Relaxed structures: ZrWO5

Biaxial strain was applied to ZrWO5 in the (100) plane. Positive strain is tensile. Indices refer to the conventional cell of the ordered crystal (Pm). The atoms and the rest of the lattice relaxed, so that the only stress is the imposed one.

ZrWO5 (Pm), relaxed in PBEsol (GPAW):
{"group": "Pm", "cell": {"a": 3.882, "b": 3.78, "c": 6.557, "beta": 98.08}, "sites": [["O", "1a", 0.2023, 0, 0.8328], ["O", "1a", 0.6095, 0, 0.5108], ["O", "1a", 0.7525, 0, 0.0898], ["O", "1b", 0.2219, 0.5, 0.276], ["O", "1b", 0.6907, 0.5, 0.7957], ["W", "1a", 0.7253, 0, 0.7831], ["Zr", "1a", 0.2978, 0, 0.2118]]}

ZrWO5 (Pm), -1.5% biaxial strain in the (100) plane, relaxed in PBEsol (GPAW):
{"group": "Pm", "cell": {"a": 3.904, "b": 3.724, "c": 6.457, "beta": 97.11}, "sites": [["O", "1a", 0.2058, 0, 0.8311], ["O", "1a", 0.6238, 0, 0.505], ["O", "1a", 0.7486, 0, 0.0897], ["O", "1b", 0.2089, 0.5, 0.2864], ["O", "1b", 0.6862, 0.5, 0.795], ["W", "1a", 0.7352, 0, 0.7804], ["Zr", "1a", 0.2915, 0, 0.2124]]}

ZrWO5 (Pm), -3% biaxial strain in the (100) plane, relaxed in PBEsol (GPAW):
{"group": "Pm", "cell": {"a": 3.935, "b": 3.667, "c": 6.359, "beta": 96.46}, "sites": [["O", "1a", 0.2076, 0, 0.8298], ["O", "1a", 0.6362, 0, 0.4991], ["O", "1a", 0.747, 0, 0.09], ["O", "1b", 0.2014, 0.5, 0.2962], ["O", "1b", 0.6751, 0.5, 0.7945], ["W", "1a", 0.7444, 0, 0.778], ["Zr", "1a", 0.2882, 0, 0.2124]]}

ZrWO5 (Pm), -4.5% biaxial strain in the (100) plane, relaxed in PBEsol (GPAW):
{"group": "Pm", "cell": {"a": 3.975, "b": 3.61, "c": 6.262, "beta": 96.06}, "sites": [["O", "1a", 0.2082, 0, 0.8288], ["O", "1a", 0.6466, 0, 0.4935], ["O", "1a", 0.747, 0, 0.0906], ["O", "1b", 0.197, 0.5, 0.3053], ["O", "1b", 0.6613, 0.5, 0.7938], ["W", "1a", 0.7524, 0, 0.7759], ["Zr", "1a", 0.2875, 0, 0.2121]]}

ZrWO5 (Pm), -4.5% biaxial strain in the (100) plane, other dimensions held, relaxed in PBEsol (GPAW):
{"group": "Pm", "cell": {"a": 3.879, "b": 3.61, "c": 6.262, "beta": 97.76}, "sites": [["O", "1a", 0.2062, 0, 0.833], ["O", "1a", 0.664, 0, 0.4908], ["O", "1a", 0.7518, 0, 0.0909], ["O", "1b", 0.2062, 0.5, 0.309], ["O", "1b", 0.6433, 0.5, 0.7882], ["W", "1a", 0.7386, 0, 0.775], ["Zr", "1a", 0.2899, 0, 0.2131]]}
